Relaxed structures: Co8GeSi7

The amount of Ru in Co8GeSi7 was varied, by putting it in place of one Co atom (site 3 of 4) in cells of 32 and 16 atoms. In each cell the atoms and the lattice relaxed.

Ru substituting for Co (site 3 of 4) in Co8GeSi7 (R3), 6.25% Ru, relaxed in PBE (VASP):
{"group": "R3", "cell": {"a": 6.322, "c": 31.14}, "sites": [["Co", "3a", 0, 0, 0.2129], ["Co", "3a", 0, 0, 0.4639], ["Co", "3a", 0, 0, 0.7136], ["Co", "9b", 0.093, 0.6927, 0.5123], ["Co", "9b", 0.0949, 0.6883, 0.0134], ["Co", "9b", 0.0953, 0.687, 0.7623], ["Co", "9b", 0.1019, 0.6907, 0.2609], ["Ge", "3a", 0, 0, 0.2893], ["Ge", "3a", 0, 0, 0.7894], ["Ru", "3a", 0, 0, 0.9647], ["Si", "3a", 0, 0, 0.0413], ["Si", "3a", 0, 0, 0.5384], ["Si", "9b", 0.0406, 0.2613, 0.6538], ["Si", "9b", 0.0423, 0.2696, 0.4035], ["Si", "9b", 0.0428, 0.273, 0.9022], ["Si", "9b", 0.0441, 0.2703, 0.1538]]}

Ru substituting for Co (site 3 of 4) in Co8GeSi7 (R3), 12.5% Ru, spin-polarized, relaxed in PBE (VASP):
{"group": "R3", "cell": {"a": 6.353, "c": 15.653}, "sites": [["Co", "3a", 0, 0, 0.4268], ["Co", "9b", 0.0215, 0.2605, 0.6921], ["Co", "9b", 0.022, 0.2549, 0.1897], ["Ge", "3a", 0, 0, 0.5785], ["Ru", "3a", 0, 0, 0.9297], ["Si", "3a", 0, 0, 0.0814], ["Si", "9b", 0.1036, 0.7101, 0.4716], ["Si", "9b", 0.1125, 0.7072, 0.9744]]}
